Crystal record: Ag2MgSiO4 (I-42m)

This crystal was modelled from Cu2ZnSiS4 (I-42m) by replacing Cu by Ag, then replacing S by O, then replacing Zn by Mg.

Method
We optimised the atoms and lattice with plane-wave r2SCAN in our DFT code, keeping the symmetry. We then ran RPA@r2SCAN (VASP) on the result. For comparison we relaxed it with the hybrid HSE06 (our DFT code) and PBEsol (our DFT code).

Computing times, on virtual CPUs of a shared AMD EPYC server
Method | k-points | One run
r2SCAN (our DFT code) | 12×12×12 | 2.3 min on 1 CPU
PBEsol (our DFT code) | 12×12×12 | 1.7 min on 1 CPU
r2SCAN+rVV10 (our DFT code) | 12×12×12 | 65 s on 1 CPU
HSE06 (our DFT code) | 11×11×11 | 52 s on 16 CPUs
RPA@r2SCAN (VASP) | n/a | not given
One run is the wall time to compute the 8-atom cell from scratch, at fixed geometry with those k-points, plus any analysis of its bands, orbitals and charges, which differs between methods. The RPA's time for a cell covers about twenty starts of its program, on the primitive cell and several k-meshes, which count as one run.

The RPA's numerical error is about 5 meV per atom in a crystal with a clear gap and 15 in one without, or at times three times that, so it doesn't resolve smaller differences.

Structure
The crystal is tetragonal, I-42m (No. 121), with a = 4.371 Å, c = 10.782 Å. Its sites are Si 2b (0, 0, 1/2); O 8i (0.281, 0.281, 0.0857); Ag 4d (0, 1/2, 1/4); Mg 2a (0, 0, 0). Mg has 4 O at 1.97 Å; Si has 4 O at 1.64 Å; Ag has 4 O at 2.36 Å.

Properties
Property | r2SCAN | HSE06 | PBEsol | RPA@r2SCAN
Band gap (eV) | 1.22 | 2.31 | 0.67 | n/a
Formation energy (eV/atom) | −1.903 | −1.792 | −1.729 | −1.933
Volume per atom (Å³) | 12.87 | 12.99 | 12.77 | n/a
Harmonic-mean electron mass (m_e) | 0.366 | 0.388 | n/a | n/a
Harmonic-mean hole mass (m_e) | 2.59 | 2.34 | n/a | n/a
Highest TO phonon at Γ (cm⁻¹) | 873 | n/a | 851 | n/a

In r2SCAN the gap is indirect; the valence edge is mainly O p and Ag d; the conduction edge is mainly Ag s and O s.

Stability
At 0 K, r2SCAN finds no imaginary vibration at the zone centre, though PBEsol finds a vibration that is very soft or unstable.